Relaxed structures: Ga2AlN3

In Ga2AlN3, every Ga atom was replaced by Sc or In. Each began in the structure of Ga2AlN3, and the atoms and the lattice relaxed within its symmetry.

Ga2AlN3 (I-4m2), relaxed in vdW-DF-cx (SIESTA):
{"group": "I-4m2", "cell": {"a": 3.176, "c": 13.428}, "sites": [["Al", "2b", 0, 0, 0.5], ["Ga", "4e", 0, 0, 0.1648], ["N", "2d", 0, 0.5, 0.75], ["N", "4f", 0, 0.5, 0.0787]]}

Sc2AlN3 (I-4m2), relaxed in PBEsol (VASP):
{"group": "I-4m2", "cell": {"a": 3.312, "c": 14.144}, "sites": [["Al", "2b", 0, 0, 0.5], ["N", "2d", 0, 0.5, 0.75], ["N", "4f", 0, 0.5, 0.0718], ["Sc", "4e", 0, 0, 0.161]]}

Sc2AlN3 (I-4m2), relaxed in vdW-DF-cx (SIESTA):
{"group": "I-4m2", "cell": {"a": 3.324, "c": 14.184}, "sites": [["Al", "2b", 0, 0, 0.5], ["N", "2d", 0, 0.5, 0.75], ["N", "4f", 0, 0.5, 0.0725], ["Sc", "4e", 0, 0, 0.1611]]}

In2AlN3 (I-4m2), relaxed in vdW-DF-cx (SIESTA):
{"group": "I-4m2", "cell": {"a": 3.397, "c": 14.502}, "sites": [["Al", "2b", 0, 0, 0.5], ["In", "4e", 0, 0, 0.1581], ["N", "2d", 0, 0.5, 0.75], ["N", "4f", 0, 0.5, 0.0655]]}

In2AlN3 (I-4m2), held on the lattice of Ga2AlN3, relaxed in PBEsol (VASP):
{"group": "I-4m2", "cell": {"a": 3.155, "c": 13.337}, "sites": [["Al", "2b", 0, 0, 0.5], ["In", "4e", 0, 0, 0.1573], ["N", "2d", 0, 0.5, 0.75], ["N", "4f", 0, 0.5, 0.064]]}

In2AlN3 (I-4m2), held on the lattice of Ga2AlN3, relaxed in vdW-DF-cx (SIESTA):
{"group": "I-4m2", "cell": {"a": 3.176, "c": 13.429}, "sites": [["Al", "2b", 0, 0, 0.5], ["In", "4e", 0, 0, 0.1572], ["N", "2d", 0, 0.5, 0.75], ["N", "4f", 0, 0.5, 0.0638]]}
